Trigonal Ag4CrNi3O8 from first principles

The starting structure is that of Li4CrFe3O8 (R-3m), with Fe replaced by Ni, and Li replaced by Ag.

Method
VASP relaxed the atoms and the lattice in PBE+U, with PBE PAW potentials (O, Cr_pv, Ni_pv, Ag), a 520 eV cutoff, Gaussian smearing of 0.05 eV, U = 3.7 eV on Cr d, U = 6.2 eV on Ni d and 5×5×5 k-points along the computed cell's own vectors. r2SCAN was run once at that geometry, with no U, from the same starting spins. Its potential for Cr has the 3p shell in the core. The spins are collinear and spin–orbit coupling is left out, so no moment has an orbital part. An atom's moment is the part within a sphere round it, so the atoms' moments needn't add up to the cell's. In a test, such moments on V to Ni lay typically 0.2 to 0.4 μB from measured ordered moments. In a test, a search of spin orders like the one below ended with antiparallel spins for three in four known antiferromagnets, and with parallel ones for seven in eight ferromagnets.

Computing times, on virtual CPUs of a shared Intel Xeon server
Method | k-points | Work | Runs | Total CPU time
PBE+U (VASP) | 5×5×5 | 1 cell of 16 atoms, relaxed | 14 | 12 h
r2SCAN (VASP) | 5×5×5 | 1 cell of 16 atoms, fixed geometry | 1 | 49 min
A total includes any relaxation, mostly from another method's geometry, and further runs for band edges, spin states, other properties or references, whose cells and meshes can differ.

A machine-learned potential finds that the relaxed structure, once disturbed, distorts and gains about 112 meV per atom or more. In a metal, r2SCAN tends to overstate moments. The PBE+U formation energy is against the pure elements, each relaxed by the same method but with no U on Cr or Ni. It includes the fitted corrections of Wang et al. (2021) that the Materials Project uses: −0.687 eV for each O, −1.999 eV for each Cr and −2.541 eV for each Ni. In a test on known compounds, such values lay typically 0.05 eV per atom from measured enthalpies, and over 0.18 in one case of ten. It doesn't show whether the crystal is stable against other compounds.

Structure
The crystal is trigonal, R-3m (No. 166, hexagonal axes), with a = 6.038 Å, c = 17.037 Å. These and the sites are of the conventional cell, and the computed one has 16 atoms.

Element | Site | Position | Spin moment in PBE+U (μB) | Spin moment in r2SCAN (μB)
O | 6c | 0, 0, 0.2719 | −0.21 | −0.08
O | 18h | 0.1628, 0.3255, 0.0627 | −0.14 | −0.05
Cr | 3a | 0, 0, 0 | 2.88 | 2.73
Ni | 9e | 0, 1/2, 0 | 1.61 | 1.25
Ag | 9d | 0, 1/2, 1/2 | −0.14 | −0.06
Ag | 3b | 0, 0, 1/2 | −0.04 | −0.02

Results
Property | Method and value
Net spin moment of the 16-atom cell | PBE+U gives 6.00 μB, r2SCAN gives 6.00 μB
Formation energy | PBE+U gives −0.939 eV/atom
Volume | PBE+U gives 11.20 Å³ per atom

In PBE+U the state given has parallel spins, and no gap or one of under 0.1 eV. Its spins started with sizes of 4 μB on Cr and 3 μB on Ni. The crystal was first relaxed from a start with parallel spins, and two other patterns of signs were then tried at that geometry. The first state is the one given. The nearest other had antiparallel spins that don't cancel, with a net moment of 3.73 μB for this cell, and lay 20 meV per atom of Cr or Ni above it. An order that wasn't tried may lie lower. The relaxation kept the symmetry of the atoms and their starting spins. Any distortions of under 0.02 Å were then averaged out.